Computed properties of K5PtAuO2 (P4/mmm)

The starting structure is a calculated one from the Alexandria database (agm005148336).

We optimised the atoms and lattice with plane-wave r2SCAN in VASP, keeping the symmetry. We then ran the hybrid HSE06 (VASP) on the result. For comparison we relaxed it with PBEsol (VASP) and the machine-learned potential MACE-MPA-0.

Computing times, on virtual CPUs of a shared AMD EPYC server
Method | k-points | One run
r2SCAN (VASP) | 6×6×3 | 5 min on 4 CPUs
PBEsol (VASP) | 6×6×3 | 4.2 min on 1 CPU
revTPSS (VASP) | 6×6×3 | 2.7 min on 6 CPUs
HSE06 (VASP) | 6×6×4 | 30 min on 16 CPUs
sX-LDA (VASP) | 3×3×2 | 9.5 min on 12 CPUs
MACE-MPA-0 | n/a | under 1 s on 1 CPU
One run is the wall time to compute the 9-atom cell from scratch, at fixed geometry with those k-points, plus any analysis of its bands, orbitals and charges, which differs between methods. HSE06 (VASP) takes its exact exchange from every second k-point along each axis.

Spin-orbit coupling is left out of the properties listed below, though the crystal holds Pt.

The crystal is tetragonal, P4/mmm (No. 123), with a = 5.285 Å, c = 9.133 Å. Its sites are O 2g (0, 0, 0.276); K 1a (0, 0, 0), 4i (0, 1/2, 0.289); Pt 1b (0, 0, 1/2); Au 1c (1/2, 1/2, 0).

Property | Method and value
Band gap (eV) | r2SCAN gives 0.11, HSE06 gives 0.75, PBEsol gives 0.00
Formation energy (eV/atom) | r2SCAN gives −0.858, PBEsol gives −0.723, MACE-MPA-0 gives −0.840
Volume per atom (Å³) | r2SCAN gives 28.34, PBEsol gives 28.01, MACE-MPA-0 gives 30.00
Bulk modulus (GPa) | r2SCAN gives 26, PBEsol gives 24, MACE-MPA-0 gives 20
Shear modulus (GPa) | r2SCAN gives 14, PBEsol gives 13, MACE-MPA-0 gives 11
Debye temperature from elasticity (K) | r2SCAN gives 199, PBEsol gives 193, MACE-MPA-0 gives 179

At 0 K, MACE-MPA-0 finds no imaginary vibration in a supercell of 36 atoms.